Computed properties of Ba4AgAu3As2P2 (Imm2)

Ba4AgAu3As2P2 was modelled from Ba2Ag2AsSb (P-6m2) by replacing Sb by P, then replacing 75% of the Ag by Au in an ordered pattern.

Our DFT code relaxed the cell in r2SCAN, with our DFT code's soft PAW datasets, plane waves to 500 eV, Gaussian smearing of 0.1 eV. A copy was also relaxed with PBEsol (our DFT code) and the machine-learned potential PET-OMat-S.

Computing times, on virtual CPUs of a shared Intel Xeon server
Method | k-points | One run
r2SCAN (our DFT code) | 7×7×7 | 4 min on 8 CPUs
r2SCAN (VASP) | 7×7×7 | not given
PBEsol (our DFT code) | 7×7×7 | 2.6 min on 6 CPUs
HISS (our DFT code) | 4×4×4 | 4.8 min on 4 CPUs
HSE06 (our DFT code) | 7×7×7 | 4.8 min on 16 CPUs
PET-OMat-S | n/a | under 1 s on 1 CPU
One run is the wall time to compute the 12-atom cell from scratch, at fixed geometry with those k-points, plus any analysis of its bands, orbitals and charges, which differs between methods.

The formation energy's elemental references include orthorhombic P.

Property | r2SCAN | PBEsol | PET-OMat-S
Formation energy (eV/atom) | −1.023 | −0.898 | −0.866
Volume per atom (Å³) | 26.77 | 25.74 | 27.46
Bulk modulus (GPa) | n/a | n/a | 54

It has no band gap in r2SCAN. It has none in HSE06 either.

At 0 K, PET-OMat-S finds no imaginary vibration in a supercell of 48 atoms.

The crystal is orthorhombic (Imm2). Its primitive cell in POSCAR format:
Ba4AgAu3As2P2
1.0
-4.5233 0 0
0 7.8292 0
2.2616 -3.9146 -9.0713
As Au Ag P Ba
2 3 1 2 4
Direct
0.5016 0.1683 0.0031
0.9984 0.6652 0.9969
0.0004 0.3332 0.0007
0.4996 0.8325 0.9993
0.25 0.9176 0.5
0.75 0.4174 0.5
0.75 0.0812 0.5
0.25 0.5852 0.5
0.8731 0.8749 0.7462
0.3738 0.3717 0.7476
0.6269 0.6288 0.2538
0.1262 0.1241 0.2524